Relaxed structures: WPt2Ni2

One point defect at a time was put into WPt2Ni2: Ni vacancy; W vacancy; H interstitial. The perfect cell has 30 atoms. Its lattice was held, and the atoms relaxed.

WPt2Ni2 (C2/m), relaxed in r2SCAN+rVV10:
{"group": "C2/m", "cell": {"a": 8.29, "b": 3.716, "c": 5.964, "beta": 133.77}, "sites": [["Ni", "4i", 0.1101, 0.5, 0.8157], ["Pt", "4i", 0.2048, 0, 0.6128], ["W", "2a", 0, 0, 0]]}

A neutral Ni vacancy in WPt2Ni2 (C2/m), 30-atom cell, relaxed in r2SCAN:
29
Lattice="-0.0184 5.5897 -4.322 -0.0184 -5.5897 -4.322 -8.32 0 0.0113" pbc="T T T"
Pt -7.488 -1.826 -6.999
Pt -3.373 0 -6.979
Pt -7.488 1.826 -6.999
Pt -5.042 -1.842 -6.015
Pt -0.866 0 -5.989
Pt -5.042 1.842 -6.015
Ni -6.645 -3.718 -5.121
Ni -2.526 -1.882 -5.105
Ni -6.656 0 -5.075
Ni -2.526 1.882 -5.105
Ni -6.645 3.718 -5.121
W -4.171 -3.711 -4.312
W -8.33 -1.861 -4.308
W -4.189 0 -4.329
W -8.33 1.861 -4.308
W -4.171 3.711 -4.312
Ni -1.696 -3.731 -3.531
Ni -5.858 -1.871 -3.522
Ni -1.689 0 -3.528
Ni -5.858 1.871 -3.522
Ni -1.696 3.731 -3.531
Pt -3.336 -1.846 -2.635
Pt -7.48 0 -2.611
Pt -3.336 1.846 -2.635
Pt -0.844 -1.881 -1.679
Pt -0.844 1.881 -1.679
Pt -5.037 0 -1.581
Ni -2.46 0 -0.777
W -8.315 0 0.011

A neutral Ni vacancy in WPt2Ni2 (C2/m), 30-atom cell, relaxed in PBEsol:
29
Lattice="-0.0238 5.5797 -4.2988 -0.0238 -5.5797 -4.2988 -8.2791 0 0.0007" pbc="T T T"
Pt -7.459 -1.824 -6.966
Pt -7.459 1.824 -6.966
Pt -3.366 0 -6.943
Pt -5.023 -1.838 -5.986
Pt -0.869 0 -5.962
Pt -5.023 1.838 -5.986
Ni -6.619 -3.709 -5.11
Ni -2.518 -1.878 -5.085
Ni -6.631 0 -5.064
Ni -2.518 1.878 -5.085
Ni -6.619 3.709 -5.11
W -4.16 -3.707 -4.293
W -8.295 -1.859 -4.298
W -4.173 0 -4.305
W -8.295 1.859 -4.298
W -4.16 3.707 -4.293
Ni -1.692 -3.725 -3.508
Ni -5.834 -1.868 -3.503
Ni -1.687 0 -3.505
Ni -5.834 1.868 -3.503
Ni -1.692 3.725 -3.508
Pt -3.323 -1.847 -2.622
Pt -7.449 0 -2.609
Pt -3.323 1.847 -2.622
Pt -0.84 -1.876 -1.674
Pt -0.84 1.876 -1.674
Pt -5.014 0 -1.588
Ni -2.449 0 -0.782
W -8.27 0 -0.001

A neutral Ni vacancy in WPt2Ni2 (C2/m), 30-atom cell, relaxed in r2SCAN+rVV10:
29
Lattice="-0.0218 5.5744 -4.3068 -0.0218 -5.5744 -4.3068 -8.29 0 0.0045" pbc="T T T"
Pt -7.464 -1.82 -6.98
Pt -3.365 0 -6.956
Pt -7.464 1.82 -6.98
Pt -5.029 -1.836 -5.996
Pt -0.87 0 -5.97
Pt -5.029 1.836 -5.996
Ni -6.625 -3.706 -5.114
Ni -2.52 -1.877 -5.092
Ni -6.636 0 -5.068
Ni -2.52 1.877 -5.092
Ni -6.625 3.706 -5.114
W -4.162 -3.703 -4.299
W -8.304 -1.857 -4.301
W -4.177 0 -4.314
W -8.304 1.857 -4.301
W -4.162 3.703 -4.299
Ni -1.692 -3.721 -3.516
Ni -5.84 -1.865 -3.509
Ni -1.687 0 -3.513
Ni -5.84 1.865 -3.509
Ni -1.692 3.721 -3.516
Pt -3.325 -1.842 -2.627
Pt -7.455 0 -2.61
Pt -3.325 1.842 -2.627
Pt -0.843 -1.876 -1.676
Pt -0.843 1.876 -1.676
Pt -5.022 0 -1.581
Ni -2.451 0 -0.78
W -8.281 0 0.003

A neutral W vacancy in WPt2Ni2 (C2/m), 30-atom cell, relaxed in r2SCAN:
{"group": "C2/m", "cell": {"a": 8.644, "b": 11.179, "c": 8.32, "beta": 90.17}, "sites": [["Ni", "4i", 0.093, 0.5, 0.2007], ["Ni", "4i", 0.0936, 0, 0.6997], ["Ni", "8j", 0.0918, 0.3327, 0.7011], ["Ni", "8j", 0.1001, 0.1724, 0.2038], ["Pt", "4i", 0.1923, 0.5, 0.8974], ["Pt", "4i", 0.1935, 0, 0.396], ["Pt", "8j", 0.1869, 0.1631, 0.9014], ["Pt", "8j", 0.1953, 0.3344, 0.3976], ["W", "2d", 0, 0.5, 0.5], ["W", "4g", 0, 0.3316, 0], ["W", "4h", 0, 0.1663, 0.5]]}

A neutral W vacancy in WPt2Ni2 (C2/m), 30-atom cell, relaxed in PBEsol:
{"group": "C2/m", "cell": {"a": 8.598, "b": 11.159, "c": 8.279, "beta": 90.31}, "sites": [["Ni", "4i", 0.0937, 0.5, 0.2004], ["Ni", "4i", 0.0937, 0, 0.7005], ["Ni", "8j", 0.0924, 0.3325, 0.7012], ["Ni", "8j", 0.1001, 0.1714, 0.2035], ["Pt", "4i", 0.1929, 0.5, 0.897], ["Pt", "4i", 0.1938, 0, 0.3968], ["Pt", "8j", 0.188, 0.1633, 0.9014], ["Pt", "8j", 0.1954, 0.3343, 0.3975], ["W", "2d", 0, 0.5, 0.5], ["W", "4g", 0, 0.3316, 0], ["W", "4h", 0, 0.1663, 0.5]]}

A neutral W vacancy in WPt2Ni2 (C2/m), 30-atom cell, relaxed in r2SCAN+rVV10:
{"group": "C2/m", "cell": {"a": 8.614, "b": 11.149, "c": 8.29, "beta": 90.26}, "sites": [["Ni", "4i", 0.0932, 0.5, 0.2006], ["Ni", "4i", 0.0936, 0, 0.7003], ["Ni", "8j", 0.0923, 0.3326, 0.7012], ["Ni", "8j", 0.1004, 0.172, 0.2037], ["Pt", "4i", 0.1928, 0.5, 0.8971], ["Pt", "4i", 0.1936, 0, 0.3964], ["Pt", "8j", 0.1866, 0.1629, 0.9015], ["Pt", "8j", 0.1954, 0.3344, 0.3972], ["W", "2d", 0, 0.5, 0.5], ["W", "4g", 0, 0.3318, 0], ["W", "4h", 0, 0.1664, 0.5]]}

A neutral H interstitial in WPt2Ni2 (C2/m), 30-atom cell, relaxed in r2SCAN:
31
Lattice="-0.0184 5.5897 -4.322 -0.0184 -5.5897 -4.322 -8.32 0 0.0113" pbc="T T T"
W -0.173 0 -8.585
Ni -5.908 0 -7.786
Pt -7.569 -1.867 -6.93
Pt -3.404 0 -6.948
Pt -7.569 1.867 -6.93
Pt -5.087 -1.871 -5.971
Pt -0.929 0 -5.962
Pt -5.087 1.871 -5.971
Ni -6.715 -3.713 -5.084
Ni -2.557 -1.863 -5.092
Ni -6.712 0 -5.091
Ni -2.557 1.863 -5.092
Ni -6.715 3.713 -5.084
W -4.211 -3.708 -4.294
W -0.078 -1.869 -4.3
W -4.234 0 -4.305
W -0.078 1.869 -4.3
W -4.211 3.708 -4.294
Ni -1.755 -3.723 -3.503
Ni -5.91 -1.871 -3.507
Ni -1.764 0 -3.507
Ni -5.91 1.871 -3.507
Ni -1.755 3.723 -3.503
Pt -7.558 0 -2.656
Pt -3.379 -1.867 -2.628
Pt -3.379 1.867 -2.628
Pt -5.038 0 -1.676
Pt -0.912 -1.857 -1.65
Pt -0.912 1.857 -1.65
Ni -2.544 0 -0.766
H -6.598 0 -0.619

A neutral H interstitial in WPt2Ni2 (C2/m), 30-atom cell, relaxed in PBEsol:
31
Lattice="-0.0238 5.5797 -4.2988 -0.0238 -5.5797 -4.2988 -8.2791 0 0.0007" pbc="T T T"
W -0.183 0 -8.539
Ni -5.892 0 -7.744
Pt -7.542 -1.863 -6.899
Pt -3.396 0 -6.913
Pt -7.542 1.863 -6.899
Pt -5.069 -1.866 -5.948
Pt -0.932 0 -5.931
Pt -5.069 1.866 -5.948
Ni -6.688 -3.706 -5.069
Ni -2.55 -1.86 -5.073
Ni -6.687 0 -5.076
Ni -2.55 1.86 -5.073
Ni -6.688 3.706 -5.069
W -4.197 -3.702 -4.276
W -0.083 -1.865 -4.275
W -4.218 0 -4.288
W -0.083 1.865 -4.275
W -4.197 3.702 -4.276
Ni -1.752 -3.717 -3.48
Ni -5.887 -1.867 -3.49
Ni -1.76 0 -3.483
Ni -5.887 1.867 -3.49
Ni -1.752 3.717 -3.48
Pt -3.367 -1.865 -2.616
Pt -7.524 0 -2.644
Pt -3.367 1.865 -2.616
Pt -5.01 0 -1.676
Pt -0.909 -1.855 -1.644
Pt -0.909 1.855 -1.644
Ni -2.531 0 -0.772
H -6.563 0 -0.644

A neutral H interstitial in WPt2Ni2 (C2/m), 30-atom cell, relaxed in r2SCAN+rVV10:
31
Lattice="-0.0218 5.5744 -4.3068 -0.0218 -5.5744 -4.3068 -8.29 0 0.0045" pbc="T T T"
W -0.18 0 -8.555
Ni -5.893 0 -7.759
Pt -7.546 -1.861 -6.911
Pt -3.396 0 -6.926
Pt -7.546 1.861 -6.911
Pt -5.075 -1.865 -5.955
Pt -5.075 1.865 -5.955
Pt -0.932 0 -5.941
Ni -6.695 -3.703 -5.075
Ni -2.551 -1.858 -5.08
Ni -6.692 0 -5.082
Ni -2.551 1.858 -5.08
Ni -6.695 3.703 -5.075
W -4.2 -3.698 -4.283
W -0.081 -1.864 -4.285
W -4.222 0 -4.294
W -0.081 1.864 -4.285
W -4.2 3.698 -4.283
Ni -1.752 -3.713 -3.489
Ni -5.893 -1.865 -3.496
Ni -1.76 0 -3.492
Ni -5.893 1.865 -3.496
Ni -1.752 3.713 -3.489
Pt -7.532 0 -2.65
Pt -3.368 -1.862 -2.622
Pt -3.368 1.862 -2.622
Pt -5.021 0 -1.676
Pt -0.911 -1.852 -1.646
Pt -0.911 1.852 -1.646
Ni -2.535 0 -0.77
H -6.575 0 -0.621
